Relaxed structures: Ba2Zr2N3F3

Biaxial strain was applied to Ba2Zr2N3F3 in the (001) plane. Positive strain is tensile. Indices refer to the conventional cell of the ordered crystal (P4mm). The atoms and the rest of the lattice relaxed, so that the only stress is the imposed one.

Ba2Zr2N3F3 (P4mm), -0.5% biaxial strain in the (001) plane, relaxed in PBE (VASP):
{"group": "P4mm", "cell": {"a": 4.288, "c": 9.51}, "sites": [["Ba", "1a", 0, 0, 0.0677], ["Ba", "1a", 0, 0, 0.4554], ["F", "1b", 0.5, 0.5, 0.9506], ["F", "2c", 0, 0.5, 0.7454], ["N", "1b", 0.5, 0.5, 0.5157], ["N", "2c", 0, 0.5, 0.2458], ["Zr", "1b", 0.5, 0.5, 0.2825], ["Zr", "1b", 0.5, 0.5, 0.7169]]}

Ba2Zr2N3F3 (P4mm), -1% biaxial strain in the (001) plane, relaxed in PBE (VASP):
{"group": "P4mm", "cell": {"a": 4.267, "c": 9.564}, "sites": [["Ba", "1a", 0, 0, 0.0681], ["Ba", "1a", 0, 0, 0.4559], ["F", "1b", 0.5, 0.5, 0.9488], ["F", "2c", 0, 0.5, 0.7452], ["N", "1b", 0.5, 0.5, 0.516], ["N", "2c", 0, 0.5, 0.2458], ["Zr", "1b", 0.5, 0.5, 0.2838], ["Zr", "1b", 0.5, 0.5, 0.7164]]}

Ba2Zr2N3F3 (P4mm), -1.5% biaxial strain in the (001) plane, relaxed in PBE (VASP):
{"group": "P4mm", "cell": {"a": 4.245, "c": 9.612}, "sites": [["Ba", "1a", 0, 0, 0.0682], ["Ba", "1a", 0, 0, 0.4563], ["F", "1b", 0.5, 0.5, 0.9475], ["F", "2c", 0, 0.5, 0.7454], ["N", "1b", 0.5, 0.5, 0.5163], ["N", "2c", 0, 0.5, 0.2456], ["Zr", "1b", 0.5, 0.5, 0.2848], ["Zr", "1b", 0.5, 0.5, 0.7161]]}

Ba2Zr2N3F3 (P4mm), -1.5% biaxial strain in the (001) plane, other dimensions held, relaxed in PBE (VASP):
{"group": "P4mm", "cell": {"a": 4.245, "c": 9.453}, "sites": [["Ba", "1a", 0, 0, 0.0627], ["Ba", "1a", 0, 0, 0.4553], ["F", "1b", 0.5, 0.5, 0.9538], ["F", "2c", 0, 0.5, 0.7495], ["N", "1b", 0.5, 0.5, 0.5159], ["N", "2c", 0, 0.5, 0.2426], ["Zr", "1b", 0.5, 0.5, 0.2807], ["Zr", "1b", 0.5, 0.5, 0.7184]]}
